Computed properties of Mg4Rh3Cu (R-3m)

Mg4Rh3Cu was modelled from Mg4Rh3Ni (R-3m) by replacing Ni by Cu.

We optimised the atoms and lattice with plane-wave r2SCAN, keeping the symmetry. For comparison we relaxed it with the hybrid HSEsol and PBEsol.

Computing times, on virtual CPUs of a shared AMD EPYC server
Method | k-points | One run
r2SCAN | 10×10×10 | 91 s on 1 CPU
PBEsol | 10×10×10 | 54 s on 1 CPU
HSEsol | 8×8×8 | 61 s on 8 CPUs
One run is the wall time to compute the 8-atom cell from scratch, at fixed geometry with those k-points, plus any analysis of its bands, orbitals and charges, which differs between methods.

The resistivity is only the part that phonons cause in a perfect, ordered crystal, by the Boltzmann equation with harmonic phonons and no thermal expansion. In tests, half of 74 compounds measured 1.1 to 2 times r2SCAN's value, or 1.2 to 2.1 times PBEsol's, in part from their defects. A quarter measured more, carbides often several times as much, and a few about a third less than was computed. The mean over directions is the inverse of the mean conductivity, and is near a polycrystal's value. HSEsol tends to make a metal's bands too wide and its moments too large, so a GGA is often nearer to measurement. HSEsol is HSE06's screened hybrid on PBEsol in place of PBE.

The crystal is trigonal (R-3m). Its primitive cell in fractional coordinates:
a, b, c = 4.373, 4.373, 7.546 Å; α, β, γ = 106.84°, 106.84°, 60°
Mg 0.1268 0.1268 0.3805
Mg 0.8732 0.8732 0.6195
Mg 0.3768 0.3768 0.1305
Mg 0.6232 0.6232 0.8695
Cu 0 0 0
Rh 0.5 0.5 0.5
Rh 0.2535 0.2535 0.7606
Rh 0.7465 0.7465 0.2394

Property | Method and value
Formation energy (eV/atom) | r2SCAN gives −0.418, PBEsol gives −0.352
Volume per atom (Å³) | r2SCAN gives 14.72, HSEsol gives 14.39, PBEsol gives 14.62
Resistivity from phonons at 300 K (mean over directions), in μΩ cm | r2SCAN gives 7.84, PBEsol gives 7.47
Bulk modulus (GPa) | PBEsol gives 115

It has no band gap in r2SCAN. It has none in HSEsol either.

At 0 K, r2SCAN finds no imaginary vibration in a supercell of 512 atoms.